Trigonal RuCoPbO6 from first principles

This crystal was built from RuCoPbO6 (P312) by rearranging the Co and Ru atoms into a pattern of space group P-31c.

Method
The geometry is from r2SCAN (VASP, 520 eV cutoff) under symmetry constraints. Single-point runs followed with r2SCAN-L (VASP). Values from PBEsol (GPAW) and the machine-learned potential MACE-MPA-0 follow a separate relaxation.

Computing times, on virtual CPUs of a shared Intel Xeon server
Method | k-points | One run
r2SCAN (VASP) | 7×7×3 | not given
r2SCAN (GPAW) | 7×7×3 | 76 min on 8 CPUs
PBEsol (GPAW) | 7×7×3 | 28 min on 8 CPUs
r2SCAN-L (VASP) | 7×7×3 | not given
HSE06 (VASP) | 4×4×2 | not given
MACE-MPA-0 | n/a | under 1 s on 1 CPU
PBEsol+DMFT (w2dynamics) | 8×8×4 | not given
One run is the wall time to compute the 18-atom cell from scratch, at fixed geometry with those k-points, plus any analysis of its bands, orbitals and charges, which differs between methods. DMFT's k-points and times are for primitive cells, which can have fewer atoms, and one run covers its bands and all the iterations of its loop.

r2SCAN tends to overstate a metal's moments. r2SCAN-L is an orbital-free form of r2SCAN, which takes the density's Laplacian in place of the kinetic energy density. The density of states is a broadened average over interpolated bands, and can be 20% or more from the value at the Fermi level itself. The spins were started parallel, and another order may lie lower. The k-mesh alone can make changes of about 3% in the density of states, so its trend here is hardly resolved.

Properties
Formation energy (eV/atom): r2SCAN gives −1.143, PBEsol gives −1.030
Spin moment per atom (μB): r2SCAN gives 0.13, PBEsol gives 0.11, r2SCAN-L gives 0.13
Volume per atom (Å³): r2SCAN gives 11.97, PBEsol gives 11.95, MACE-MPA-0 gives 12.83
Bulk modulus (GPa): MACE-MPA-0 gives 83
Density of states within 0.4 eV of E_F (states/eV per atom): r2SCAN gives 0.38, PBEsol gives 0.57, r2SCAN-L gives 0.46

It has no band gap in r2SCAN, and the states at the Fermi level are mainly O p, Co d and Ru d. Dynamical mean-field theory (PBEsol+DMFT in w2dynamics; U = 8.1 eV and J = 0.88 eV on Co d; U = 4.8 eV and J = 0.62 eV on Ru d; a static U of 8 eV on O p) describes the paramagnet at 600 K. Such results depend on U and J, and some true Mott insulators stay metals. The paramagnet is a bad metal, in which d electrons of Ru scatter too strongly to form quasiparticles, so it has no mass enhancement. It has unscreened d moments of up to 1.2 μB.

Stability
At 0 K, MACE-MPA-0 finds no imaginary vibration in a supercell of 72 atoms.

Structure
The crystal is trigonal, P-31c (No. 163), with a = 5.045 Å, c = 9.774 Å. Its sites are O 12i (0.0073, 0.3857, 0.143); Co 2c (1/3, 2/3, 1/4); Ru 2d (2/3, 1/3, 1/4); Pb 2b (0, 0, 0).